VW7N8 (P3m1)

This crystal was built from VMo7N8 (P3m1; itself made from MoN by substitution) by replacing Mo by W.

We optimised the atoms and lattice with plane-wave PBEsol in VASP, keeping the symmetry. For comparison we relaxed it with the machine-learned potential SevenNet-0.

Computing times, on virtual CPUs of a shared server
Method | k-points | One run
PBEsol (VASP) | 7×7×6 | not given
r2SCAN (Quantum ESPRESSO) | 7×7×6 | 13 min on 16 CPUs
SevenNet-0 | n/a | under 1 s on 1 CPU
One run is the wall time to compute the 16-atom cell from scratch, at fixed geometry with those k-points, plus any analysis of its bands, orbitals and charges, which differs between methods.

The density of states is a broadened average over interpolated bands, and can be 20% or more from the value at the Fermi level itself.

Trigonal, P3m1 (No. 156), with a = 5.652 Å, c = 5.682 Å
N 3d (0.3293, 0.1647, 0.742), 3d (0.1652, 0.3305, 0.251), 1c (2/3, 1/3, 0.226), 1b (1/3, 2/3, 0.724)
V 1a (0, 0, 0.486)
W 3d (0.5073, 0.0147, 0.491), 3d (0.0123, 0.5061, 0.992), 1a (0, 0, 0.988)

Property | Method and value
Formation energy (eV/atom) | PBEsol gives −0.525, SevenNet-0 gives −0.382
Volume per atom (Å³) | PBEsol gives 9.82, SevenNet-0 gives 10.17
Bulk modulus (GPa) | SevenNet-0 gives 392
Density of states within 0.4 eV of E_F (states/eV per atom) | PBEsol gives 0.42

It has no band gap in PBEsol, and the states at the Fermi level are mainly W d and V d.

At 0 K, SevenNet-0 finds no imaginary vibration at the zone centre.